Relaxed structures: In3Ga2N4As

In In3Ga2N4As, every In atom was replaced by Al or Sb. Each began in the structure of In3Ga2N4As, and the atoms and the lattice relaxed within its symmetry.

In3Ga2N4As (R3m), relaxed in SOGGA11 (VASP):
{"group": "R3m", "cell": {"a": 3.547, "c": 44.307}, "sites": [["As", "3a", 0, 0, 0.054], ["Ga", "3a", 0, 0, 0.4145], ["Ga", "3a", 0, 0, 0.8034], ["In", "3a", 0, 0, 0.1963], ["In", "3a", 0, 0, 0.5946], ["In", "3a", 0, 0, 0.9933], ["N", "3a", 0, 0, 0.2451], ["N", "3a", 0, 0, 0.4581], ["N", "3a", 0, 0, 0.644], ["N", "3a", 0, 0, 0.8467]]}

In3Ga2N4As (R3m), relaxed in HSE12s (our DFT code):
{"group": "R3m", "cell": {"a": 3.527, "c": 43.887}, "sites": [["As", "3a", 0, 0, 0.9462], ["Ga", "3a", 0, 0, 0.1966], ["Ga", "3a", 0, 0, 0.5865], ["In", "3a", 0, 0, 0.0064], ["In", "3a", 0, 0, 0.405], ["In", "3a", 0, 0, 0.8034], ["N", "3a", 0, 0, 0.153], ["N", "3a", 0, 0, 0.3557], ["N", "3a", 0, 0, 0.5427], ["N", "3a", 0, 0, 0.7545]]}

In3Ga2N4As (R3m), relaxed in WC (SIESTA):
{"group": "R3m", "cell": {"a": 3.568, "c": 44.398}, "sites": [["As", "3a", 0, 0, 0.0539], ["Ga", "3a", 0, 0, 0.4135], ["Ga", "3a", 0, 0, 0.8032], ["In", "3a", 0, 0, 0.1965], ["In", "3a", 0, 0, 0.595], ["In", "3a", 0, 0, 0.9939], ["N", "3a", 0, 0, 0.2455], ["N", "3a", 0, 0, 0.4573], ["N", "3a", 0, 0, 0.6445], ["N", "3a", 0, 0, 0.8468]]}

Al3Ga2N4As (R3m), unstable to distortion according to a learned potential, relaxed in r2SCAN (our DFT code):
{"group": "R3m", "cell": {"a": 3.076, "c": 48.846}, "sites": [["Al", "3a", 0, 0, 0.205], ["Al", "3a", 0, 0, 0.59], ["Al", "3a", 0, 0, 0.9753], ["As", "3a", 0, 0, 0.0268], ["Ga", "3a", 0, 0, 0.431], ["Ga", "3a", 0, 0, 0.8189], ["N", "3a", 0, 0, 0.2437], ["N", "3a", 0, 0, 0.4715], ["N", "3a", 0, 0, 0.6288], ["N", "3a", 0, 0, 0.859]]}

Al3Ga2N4As (R3m), unstable to distortion according to a learned potential, relaxed in PBEsol (our DFT code):
{"group": "R3m", "cell": {"a": 3.082, "c": 46.843}, "sites": [["Al", "3a", 0, 0, 0.204], ["Al", "3a", 0, 0, 0.5913], ["Al", "3a", 0, 0, 0.979], ["As", "3a", 0, 0, 0.0331], ["Ga", "3a", 0, 0, 0.4252], ["Ga", "3a", 0, 0, 0.8157], ["N", "3a", 0, 0, 0.2445], ["N", "3a", 0, 0, 0.4678], ["N", "3a", 0, 0, 0.6319], ["N", "3a", 0, 0, 0.8575]]}

Al3Ga2N4As (R3m), unstable to distortion according to a learned potential, relaxed in SOGGA11 (VASP):
{"group": "R3m", "cell": {"a": 3.071, "c": 46.812}, "sites": [["Al", "3a", 0, 0, 0.2041], ["Al", "3a", 0, 0, 0.5912], ["Al", "3a", 0, 0, 0.9786], ["As", "3a", 0, 0, 0.0331], ["Ga", "3a", 0, 0, 0.4252], ["Ga", "3a", 0, 0, 0.816], ["N", "3a", 0, 0, 0.2445], ["N", "3a", 0, 0, 0.4679], ["N", "3a", 0, 0, 0.6316], ["N", "3a", 0, 0, 0.8578]]}

Al3Ga2N4As (R3m), unstable to distortion according to a learned potential, relaxed in HSE06 (our DFT code):
{"group": "R3m", "cell": {"a": 3.072, "c": 48.966}, "sites": [["Al", "3a", 0, 0, 0.2051], ["Al", "3a", 0, 0, 0.59], ["Al", "3a", 0, 0, 0.9751], ["As", "3a", 0, 0, 0.0265], ["Ga", "3a", 0, 0, 0.4313], ["Ga", "3a", 0, 0, 0.8191], ["N", "3a", 0, 0, 0.2437], ["N", "3a", 0, 0, 0.4717], ["N", "3a", 0, 0, 0.6286], ["N", "3a", 0, 0, 0.8591]]}

Al3Ga2N4As (R3m), unstable to distortion according to a learned potential, relaxed in HSE12s (our DFT code):
{"group": "R3m", "cell": {"a": 3.061, "c": 48.942}, "sites": [["Al", "3a", 0, 0, 0.0252], ["Al", "3a", 0, 0, 0.4102], ["Al", "3a", 0, 0, 0.7949], ["As", "3a", 0, 0, 0.9739], ["Ga", "3a", 0, 0, 0.1806], ["Ga", "3a", 0, 0, 0.5683], ["N", "3a", 0, 0, 0.1409], ["N", "3a", 0, 0, 0.3717], ["N", "3a", 0, 0, 0.528], ["N", "3a", 0, 0, 0.7564]]}

Sb3Ga2N4As (R3m), unstable to distortion according to a learned potential, relaxed in PBEsol (our DFT code):
{"group": "R3m", "cell": {"a": 3.267, "c": 59.376}, "sites": [["As", "3a", 0, 0, 0.0661], ["Ga", "3a", 0, 0, 0.4251], ["Ga", "3a", 0, 0, 0.8016], ["N", "3a", 0, 0, 0.2406], ["N", "3a", 0, 0, 0.4576], ["N", "3a", 0, 0, 0.6479], ["N", "3a", 0, 0, 0.834], ["Sb", "3a", 0, 0, 0.1876], ["Sb", "3a", 0, 0, 0.5912], ["Sb", "3a", 0, 0, 0.9983]]}

Sb3Ga2N4As (R3m), unstable to distortion according to a learned potential, relaxed in r2SCAN+SOC (our DFT code):
{"group": "R3m", "cell": {"a": 3.279, "c": 61.849}, "sites": [["As", "3a", 0, 0, 0.9311], ["Ga", "3a", 0, 0, 0.1991], ["Ga", "3a", 0, 0, 0.5738], ["N", "3a", 0, 0, 0.168], ["N", "3a", 0, 0, 0.3499], ["N", "3a", 0, 0, 0.5426], ["N", "3a", 0, 0, 0.7594], ["Sb", "3a", 0, 0, 0.0006], ["Sb", "3a", 0, 0, 0.41], ["Sb", "3a", 0, 0, 0.8153]]}

Sb3Ga2N4As (R3m), unstable to distortion according to a learned potential, relaxed in HSE06 (our DFT code):
{"group": "R3m", "cell": {"a": 3.264, "c": 63.918}, "sites": [["As", "3a", 0, 0, 0.9296], ["Ga", "3a", 0, 0, 0.1992], ["Ga", "3a", 0, 0, 0.5726], ["N", "3a", 0, 0, 0.1691], ["N", "3a", 0, 0, 0.3486], ["N", "3a", 0, 0, 0.5425], ["N", "3a", 0, 0, 0.7599], ["Sb", "3a", 0, 0, 0.0001], ["Sb", "3a", 0, 0, 0.4113], ["Sb", "3a", 0, 0, 0.8171]]}

Sb3Ga2N4As (R3m), unstable to distortion according to a learned potential, relaxed in HSE12s (our DFT code):
{"group": "R3m", "cell": {"a": 3.253, "c": 63.814}, "sites": [["As", "3a", 0, 0, 0.0705], ["Ga", "3a", 0, 0, 0.4276], ["Ga", "3a", 0, 0, 0.8008], ["N", "3a", 0, 0, 0.24], ["N", "3a", 0, 0, 0.4576], ["N", "3a", 0, 0, 0.6516], ["N", "3a", 0, 0, 0.8309], ["Sb", "3a", 0, 0, 0.1828], ["Sb", "3a", 0, 0, 0.5884], ["Sb", "3a", 0, 0, 0.9998]]}

Sb3Ga2N4As (R3m), unstable to distortion according to a learned potential, relaxed in WC (SIESTA) (doubtful: it relaxed to a cell whose proportions differ from the given one's by over 8%):
{"group": "R3m", "cell": {"a": 3.329, "c": 56.848}, "sites": [["As", "3a", 0, 0, 0.9363], ["Ga", "3a", 0, 0, 0.1978], ["Ga", "3a", 0, 0, 0.5762], ["N", "3a", 0, 0, 0.1635], ["N", "3a", 0, 0, 0.3558], ["N", "3a", 0, 0, 0.542], ["N", "3a", 0, 0, 0.7595], ["Sb", "3a", 0, 0, 0.0032], ["Sb", "3a", 0, 0, 0.4069], ["Sb", "3a", 0, 0, 0.8088]]}

Sb3Ga2N4As (R3m), held on the lattice of In3Ga2N4As, relaxed in r2SCAN (our DFT code):
{"group": "R3m", "cell": {"a": 3.546, "c": 44.077}, "sites": [["As", "3a", 0, 0, 0.9391], ["Ga", "3a", 0, 0, 0.1966], ["Ga", "3a", 0, 0, 0.5816], ["N", "3a", 0, 0, 0.1512], ["N", "3a", 0, 0, 0.3581], ["N", "3a", 0, 0, 0.5378], ["N", "3a", 0, 0, 0.7639], ["Sb", "3a", 0, 0, 0.0035], ["Sb", "3a", 0, 0, 0.4084], ["Sb", "3a", 0, 0, 0.8098]]}

Sb3Ga2N4As (R3m), held on the lattice of In3Ga2N4As, relaxed in PBEsol (our DFT code):
{"group": "R3m", "cell": {"a": 3.534, "c": 44.079}, "sites": [["As", "3a", 0, 0, 0.9398], ["Ga", "3a", 0, 0, 0.1968], ["Ga", "3a", 0, 0, 0.5815], ["N", "3a", 0, 0, 0.1513], ["N", "3a", 0, 0, 0.3587], ["N", "3a", 0, 0, 0.5377], ["N", "3a", 0, 0, 0.7631], ["Sb", "3a", 0, 0, 0.0033], ["Sb", "3a", 0, 0, 0.4083], ["Sb", "3a", 0, 0, 0.8094]]}

Sb3Ga2N4As (R3m), held on the lattice of In3Ga2N4As, relaxed in SOGGA11 (VASP):
{"group": "R3m", "cell": {"a": 3.547, "c": 44.309}, "sites": [["As", "3a", 0, 0, 0.0593], ["Ga", "3a", 0, 0, 0.4186], ["Ga", "3a", 0, 0, 0.8033], ["N", "3a", 0, 0, 0.2378], ["N", "3a", 0, 0, 0.4624], ["N", "3a", 0, 0, 0.6404], ["N", "3a", 0, 0, 0.8489], ["Sb", "3a", 0, 0, 0.1912], ["Sb", "3a", 0, 0, 0.5917], ["Sb", "3a", 0, 0, 0.9964]]}

Sb3Ga2N4As (R3m), held on the lattice of In3Ga2N4As, relaxed in HSE06 (our DFT code):
{"group": "R3m", "cell": {"a": 3.539, "c": 44.028}, "sites": [["As", "3a", 0, 0, 0.9393], ["Ga", "3a", 0, 0, 0.1963], ["Ga", "3a", 0, 0, 0.5814], ["N", "3a", 0, 0, 0.1509], ["N", "3a", 0, 0, 0.3583], ["N", "3a", 0, 0, 0.5375], ["N", "3a", 0, 0, 0.7638], ["Sb", "3a", 0, 0, 0.0042], ["Sb", "3a", 0, 0, 0.4087], ["Sb", "3a", 0, 0, 0.8096]]}

Sb3Ga2N4As (R3m), held on the lattice of In3Ga2N4As, relaxed in HSE12s (our DFT code):
{"group": "R3m", "cell": {"a": 3.527, "c": 43.886}, "sites": [["As", "3a", 0, 0, 0.0605], ["Ga", "3a", 0, 0, 0.4186], ["Ga", "3a", 0, 0, 0.8036], ["N", "3a", 0, 0, 0.2356], ["N", "3a", 0, 0, 0.4623], ["N", "3a", 0, 0, 0.643], ["N", "3a", 0, 0, 0.8489], ["Sb", "3a", 0, 0, 0.1901], ["Sb", "3a", 0, 0, 0.5916], ["Sb", "3a", 0, 0, 0.9957]]}
